Relaxed structures: AgHg2AlTe4

In AgHg2AlTe4 at 1.5 GPa, every Hg atom was replaced by Mg, Zn or Cd. Each began in the structure of AgHg2AlTe4, and the atoms and the lattice relaxed at 1.5 GPa within its symmetry.

AgHg2AlTe4 (I-42m), at 1.5 GPa, relaxed in LDA (our DFT code):
{"group": "I-42m", "cell": {"a": 6.262, "c": 12.33}, "sites": [["Ag", "2a", 0, 0, 0], ["Al", "2b", 0, 0, 0.5], ["Hg", "4d", 0, 0.5, 0.25], ["Te", "8i", 0.2437, 0.2437, 0.6168]]}

AgHg2AlTe4 (I-42m), at 1.5 GPa, relaxed in HSEsol (our DFT code):
{"group": "I-42m", "cell": {"a": 6.328, "c": 12.346}, "sites": [["Ag", "2a", 0, 0, 0], ["Al", "2b", 0, 0, 0.5], ["Hg", "4d", 0, 0.5, 0.25], ["Te", "8i", 0.2409, 0.2409, 0.6174]]}

AgMg2AlTe4 (I-42m), at 1.5 GPa, relaxed in HSE06 (our DFT code) (doubtful: two programs disagree under PBEsol):
{"group": "I-42m", "cell": {"a": 6.365, "c": 12.328}, "sites": [["Ag", "2a", 0, 0, 0], ["Al", "2b", 0, 0, 0.5], ["Mg", "4d", 0, 0.5, 0.25], ["Te", "8i", 0.2372, 0.2372, 0.621]]}

AgMg2AlTe4 (I-42m), at 1.5 GPa, relaxed in r2SCAN+rVV10 (our DFT code):
{"group": "I-42m", "cell": {"a": 6.334, "c": 12.282}, "sites": [["Ag", "2a", 0, 0, 0], ["Al", "2b", 0, 0, 0.5], ["Mg", "4d", 0, 0.5, 0.25], ["Te", "8i", 0.2384, 0.2384, 0.6209]]}

AgMg2AlTe4 (I-42m), at 1.5 GPa, relaxed in OFR2 (VASP):
{"group": "I-42m", "cell": {"a": 6.3, "c": 12.261}, "sites": [["Ag", "2a", 0, 0, 0], ["Al", "2b", 0, 0, 0.5], ["Mg", "4d", 0, 0.5, 0.25], ["Te", "8i", 0.2397, 0.2397, 0.6208]]}

AgMg2AlTe4 (I-42m), at 1.5 GPa, relaxed in HSEsol (our DFT code):
{"group": "I-42m", "cell": {"a": 6.297, "c": 12.274}, "sites": [["Ag", "2a", 0, 0, 0], ["Al", "2b", 0, 0, 0.5], ["Mg", "4d", 0, 0.5, 0.25], ["Te", "8i", 0.2388, 0.2388, 0.6203]]}

AgMg2AlTe4 (I-42m), at 1.5 GPa, relaxed in LDA (CP2K):
{"group": "I-42m", "cell": {"a": 6.27, "c": 12.281}, "sites": [["Ag", "2a", 0, 0, 0], ["Al", "2b", 0, 0, 0.5], ["Mg", "4d", 0, 0.5, 0.25], ["Te", "8i", 0.2405, 0.2405, 0.6192]]}

AgZn2AlTe4 (I-42m), at 1.5 GPa, relaxed in HSE06 (our DFT code):
{"group": "I-42m", "cell": {"a": 6.192, "c": 12.11}, "sites": [["Ag", "2a", 0, 0, 0], ["Al", "2b", 0, 0, 0.5], ["Te", "8i", 0.2397, 0.2397, 0.6275], ["Zn", "4d", 0, 0.5, 0.25]]}

AgZn2AlTe4 (I-42m), at 1.5 GPa, relaxed in PBEsol (Quantum ESPRESSO):
{"group": "I-42m", "cell": {"a": 6.119, "c": 12.044}, "sites": [["Ag", "2a", 0, 0, 0], ["Al", "2b", 0, 0, 0.5], ["Te", "8i", 0.2426, 0.2426, 0.6281], ["Zn", "4d", 0, 0.5, 0.25]]}

AgZn2AlTe4 (I-42m), at 1.5 GPa, relaxed in r2SCAN (our DFT code):
{"group": "I-42m", "cell": {"a": 6.171, "c": 12.098}, "sites": [["Ag", "2a", 0, 0, 0], ["Al", "2b", 0, 0, 0.5], ["Te", "8i", 0.2405, 0.2405, 0.6281], ["Zn", "4d", 0, 0.5, 0.25]]}

AgZn2AlTe4 (I-42m), at 1.5 GPa, relaxed in r2SCAN+rVV10 (our DFT code):
{"group": "I-42m", "cell": {"a": 6.14, "c": 12.044}, "sites": [["Ag", "2a", 0, 0, 0], ["Al", "2b", 0, 0, 0.5], ["Te", "8i", 0.241, 0.241, 0.6282], ["Zn", "4d", 0, 0.5, 0.25]]}

AgZn2AlTe4 (I-42m), at 1.5 GPa, relaxed in OFR2 (VASP):
{"group": "I-42m", "cell": {"a": 6.115, "c": 12.029}, "sites": [["Ag", "2a", 0, 0, 0], ["Al", "2b", 0, 0, 0.5], ["Te", "8i", 0.2421, 0.2421, 0.6282], ["Zn", "4d", 0, 0.5, 0.25]]}

AgZn2AlTe4 (I-42m), at 1.5 GPa, relaxed in HSEsol (our DFT code):
{"group": "I-42m", "cell": {"a": 6.116, "c": 12.01}, "sites": [["Ag", "2a", 0, 0, 0], ["Al", "2b", 0, 0, 0.5], ["Te", "8i", 0.2412, 0.2412, 0.6278], ["Zn", "4d", 0, 0.5, 0.25]]}

AgZn2AlTe4 (I-42m), at 1.5 GPa, relaxed in LDA (CP2K):
{"group": "I-42m", "cell": {"a": 6.076, "c": 11.974}, "sites": [["Ag", "2a", 0, 0, 0], ["Al", "2b", 0, 0, 0.5], ["Te", "8i", 0.2423, 0.2423, 0.6282], ["Zn", "4d", 0, 0.5, 0.25]]}

AgCd2AlTe4 (I-42m), at 1.5 GPa, relaxed in HSE06 (our DFT code) (doubtful: two programs disagree under PBEsol):
{"group": "I-42m", "cell": {"a": 6.407, "c": 12.462}, "sites": [["Ag", "2a", 0, 0, 0], ["Al", "2b", 0, 0, 0.5], ["Cd", "4d", 0, 0.5, 0.25], ["Te", "8i", 0.2382, 0.2382, 0.6176]]}

AgCd2AlTe4 (I-42m), at 1.5 GPa, relaxed in LDA (our DFT code):
{"group": "I-42m", "cell": {"a": 6.249, "c": 12.305}, "sites": [["Ag", "2a", 0, 0, 0], ["Al", "2b", 0, 0, 0.5], ["Cd", "4d", 0, 0.5, 0.25], ["Te", "8i", 0.2429, 0.2429, 0.6179]]}

AgCd2AlTe4 (I-42m), at 1.5 GPa, relaxed in r2SCAN+rVV10 (our DFT code):
{"group": "I-42m", "cell": {"a": 6.368, "c": 12.392}, "sites": [["Ag", "2a", 0, 0, 0], ["Al", "2b", 0, 0, 0.5], ["Cd", "4d", 0, 0.5, 0.25], ["Te", "8i", 0.2396, 0.2396, 0.6175]]}

AgCd2AlTe4 (I-42m), at 1.5 GPa, relaxed in OFR2 (VASP):
{"group": "I-42m", "cell": {"a": 6.335, "c": 12.383}, "sites": [["Ag", "2a", 0, 0, 0], ["Al", "2b", 0, 0, 0.5], ["Cd", "4d", 0, 0.5, 0.25], ["Te", "8i", 0.2408, 0.2408, 0.6174]]}

AgCd2AlTe4 (I-42m), at 1.5 GPa, relaxed in HSEsol (our DFT code):
{"group": "I-42m", "cell": {"a": 6.326, "c": 12.354}, "sites": [["Ag", "2a", 0, 0, 0], ["Al", "2b", 0, 0, 0.5], ["Cd", "4d", 0, 0.5, 0.25], ["Te", "8i", 0.2399, 0.2399, 0.6178]]}
